KNaHgTe2 (I-4m2)

The starting structure is a calculated one from the Alexandria database (agm002386841).

The geometry is from HSE06 (VASP, 450 eV cutoff) under symmetry constraints. Single-point runs followed with G0W0@r2SCAN (VASP).

Computing times, on virtual CPUs of a shared Intel Xeon server
Method | k-points | One run
HSE06 (VASP) | 5×5×5 | not given
r2SCAN (VASP) | 5×5×5 | not given
MS2 (GPAW) | 5×5×5 | 4.4 min on 4 CPUs
HSE12 (VASP) | 3×3×3 | not given
G0W0@r2SCAN (VASP) | 3×3×3 | not given
evGW0@r2SCAN (VASP) | 2×2×2 | not given
One run is the wall time to compute the 5-atom cell from scratch, at fixed geometry with those k-points, plus any analysis of its bands, orbitals and charges, which differs between methods. Semilocal runs correct the energies, forces and stresses of HSE06 (VASP) for a coarse k-mesh, and a single run's time leaves them out.

The G0W0@r2SCAN gap is rough, as its basis and k-mesh aren't fully converged. Spin-orbit coupling is left out of the properties listed below, though the crystal holds Hg and Te.

The crystal is tetragonal (I-4m2). Its primitive cell in JSON:
{"lattice_angstrom": [[-4.7087, 0.0, 0.0], [0.0, 4.7087, 0.0], [2.3543, -2.3543, -7.6549]], "species": ["Na", "K", "Te", "Te", "Hg"], "fractional": [[0.25, 0.75, 0.5], [0.0, 0.0, 0.0], [0.6322, 0.6322, 0.2645], [0.3678, 0.3678, 0.7355], [0.75, 0.25, 0.5]]}

Property | HSE06 | G0W0@r2SCAN
Band gap (eV) | 0.90 | 1.07
Formation energy (eV/atom) | −0.779 | n/a
Volume per atom (Å³) | 33.94 | n/a

In HSE06 the gap is direct; the valence edge is mainly Te p; the conduction edge is mainly Hg s, Te p and Te s. In GPAW, PBEsol gives a band gap of 0.14 eV (while in VASP it gives 0.06 eV). The self-consistent evGW0@r2SCAN in the program VASP gives a band gap of 1.00 eV. PBEsol in the program VASP disagrees on the band gap, giving 0.06 eV. vdW-DF3-opt1 typically makes a semiconductor's gap 1.2 eV too narrow. VdW-DF3-opt1 in the program Quantum ESPRESSO disagrees on the band gap, giving 0.07 eV.

At 0 K, PBEsol in the program VASP finds no imaginary vibration at the zone centre, though the machine-learned potential PET-OMat-S finds almost no stiffness against one strain.